V5Mo4 (I4/mmm)

The starting structure is a calculated one from the Alexandria database (agm003292422).

The geometry is from r2SCAN (our DFT code, 500 eV cutoff) under symmetry constraints. Single-point runs followed with the hybrid HSE06 (our DFT code). Values from PBEsol (our DFT code) and the machine-learned potential MACE-MPA-0 follow a separate relaxation.

Computing times, on virtual CPUs of a shared AMD EPYC server
Method | k-points | One run
r2SCAN (our DFT code) | 11×11×11 | 68 s on 2 CPUs
r2SCAN (VASP) | 11×11×11 | not given
PBEsol (our DFT code) | 11×11×11 | 64 s on 1 CPU
r2SCAN+D3(BJ)-ATM (our DFT code) | 11×11×11 | 72 s on 1 CPU
HSE06 (our DFT code) | 10×10×10 | 55 s on 16 CPUs
MACE-MPA-0 | n/a | under 1 s on 1 CPU
One run is the wall time to compute the 9-atom cell from scratch, at fixed geometry with those k-points, plus any analysis of its bands, orbitals and charges, which differs between methods.

HSE06 tends to make a metal's bands too wide and its moments too large, so a GGA is often nearer to measurement. The density of states is a broadened average over interpolated bands, and can be 20% or more from the value at the Fermi level itself.

The crystal is tetragonal (I4/mmm). Its primitive cell in POSCAR format:
V5Mo4
1.0
0 0 -3.0534
4.5768 -4.5768 -1.5267
-4.5768 -4.5768 1.5267
V Mo
5 4
Direct
0 0 0
0.6652 0.3348 0.6652
0.3348 0.6652 0.3348
0 0.6652 0.6652
0 0.3348 0.3348
0.6668 0 0.3336
0.3332 0 0.6664
0.3332 0.3336 0
0.6668 0.6664 0

Formation energy (eV/atom): r2SCAN gives −0.112, PBEsol gives −0.111, MACE-MPA-0 gives −0.105
Volume per atom (Å³): r2SCAN gives 14.21, PBEsol gives 13.92, MACE-MPA-0 gives 14.52
Bulk modulus (GPa): PBEsol gives 233, MACE-MPA-0 gives 246
Density of states at E_F (states/eV per atom): r2SCAN gives 0.91, HSE06 gives 0.80, PBEsol gives 0.88
Shear modulus (GPa): PBEsol gives 66, MACE-MPA-0 gives 66
Debye temperature from elasticity (K): PBEsol gives 390, MACE-MPA-0 gives 393
Highest phonon at Γ (cm⁻¹): PBEsol gives 289, MACE-MPA-0 gives 277

It has no band gap in r2SCAN, and the states at the Fermi level are mainly V d and Mo d. It has none in HSE06 either.

At 0 K, PBEsol finds no imaginary vibration at the zone centre.